Ca2BiNbO6 (Pmm2)

This crystal was built from Ba2BiNbO6 (Pmm2; itself made from BaTiO3 by substitution) by replacing Ba by Ca.

VASP relaxed the cell in PBEsol, with PBE PAW potentials (O, Ca_sv, Nb_sv, Bi_d), a 520 eV cutoff, Gaussian smearing of 0.02 eV. That geometry also served for the hybrid PBE0@PBE (GPAW). A copy was also relaxed with the machine-learned potential SevenNet-l3i5.

Computing times, on virtual CPUs of a shared server
Method | k-points | One run
PBEsol (VASP) | 6×3×5 | not given
PBE0@PBE (GPAW) | 4×2×3 | 4 min on 4 CPUs
SevenNet-l3i5 | n/a | 1 s on 1 CPU
One run is the wall time to compute the 10-atom cell from scratch, at fixed geometry with those k-points, plus any analysis of its bands, orbitals and charges, which differs between methods.

A machine-learned potential finds that this structure, once disturbed, distorts and gains at least 98 meV per atom. Spin-orbit coupling is left out of the properties listed below, though the crystal holds Bi.

The crystal is orthorhombic, Pmm2 (No. 25), with a = 3.868 Å, b = 7.771 Å, c = 5.433 Å. Its sites are O 1c (1/2, 0, 0.005), 2g (0, 0.230, 0.027), 1a (0, 0, 0.566), 1d (1/2, 1/2, 0.007), 1b (0, 1/2, 0.414); Nb 1a (0, 0, 0.898); Ca 2h (1/2, 0.278, 0.258); Bi 1b (0, 1/2, 0.820). Ca has 6 O at 2.20 to 2.73 Å; Nb has 5 O at 1.80 to 2.02 Å; Bi has 5 O at 2.19 to 2.38 Å.

Property | PBEsol | PBE0@PBE | SevenNet-l3i5
Band gap (eV) | 1.51 | 3.31 | n/a
Formation energy (eV/atom) | −2.422 | n/a | −2.297
Volume per atom (Å³) | 16.33 | n/a | 17.19

In PBEsol the gap is indirect; the valence edge is mainly O p; the conduction edge is mainly Nb d.

At 0 K, SevenNet-l3i5 finds it unstable, with imaginary vibration at the zone centre (down to 124i cm⁻¹).